Crystal record: TaNb4MoC3 (Cm)

TaNb4MoC3 was modelled from TaNb4VC3 (Cm; itself made from Nb2C by substitution) by replacing V by Mo.

The geometry is from r2SCAN (our DFT code, 500 eV cutoff) under symmetry constraints. Single-point runs followed with the hybrid HSE06 (our DFT code). Values from PBEsol (our DFT code) and the machine-learned potential SevenNet-0 follow a separate relaxation.

Computing times, on virtual CPUs of a shared Intel Xeon server
Method | k-points | One run
r2SCAN (our DFT code) | 9×6×9 | 93 s on 12 CPUs
r2SCAN (VASP) | 9×6×9 | not given
PBEsol (our DFT code) | 9×6×9 | 2.7 min on 4 CPUs
mBEEF (VASP) | 9×6×9 | not given
revTPSS (VASP) | 9×6×9 | not given
HSE06 (our DFT code) | 9×6×9 | 20 min on 12 CPUs
SevenNet-0 | n/a | under 1 s on 1 CPU
One run is the wall time to compute the 9-atom cell from scratch, at fixed geometry with those k-points, plus any analysis of its bands, orbitals and charges, which differs between methods.

The formation energy's elemental references include diamond-cubic C. HSE06 tends to make a metal's bands too wide and its moments too large, so a GGA is often nearer to measurement. The density of states is a broadened average over interpolated bands, and can be 20% or more from the value at the Fermi level itself.

{"space_group": "Cm (No. 8)", "abc_angstrom": [16.183, 3.117, 4.913], "angles": [90, 90.07, 90], "sites": [["C", "2a", 0.9995, 0, 0.9974], ["C", "2a", 0.6663, 0, 0.002], ["C", "2a", 0.3343, 0, 0.0042], ["Mo", "2a", 0.8892, 0, 0.2399], ["Nb", "2a", 0.554, 0, 0.2532], ["Nb", "2a", 0.4435, 0, 0.745], ["Nb", "2a", 0.2236, 0, 0.2562], ["Nb", "2a", 0.7786, 0, 0.7517], ["Ta", "2a", 0.1109, 0, 0.7504]]}

Formation energy (eV/atom): r2SCAN gives −0.564, PBEsol gives −0.516, SevenNet-0 gives −0.483
Volume per atom (Å³): r2SCAN gives 13.77, PBEsol gives 13.51, SevenNet-0 gives 14.06
Bulk modulus (GPa): SevenNet-0 gives 227
Density of states at E_F (states/eV per atom): r2SCAN gives 0.38, HSE06 gives 0.30, PBEsol gives 0.39

It has no band gap in r2SCAN, and the states at the Fermi level are mainly Nb d and Mo d. It has none in HSE06 either.

At 0 K, SevenNet-0 finds no imaginary vibration in a supercell of 72 atoms.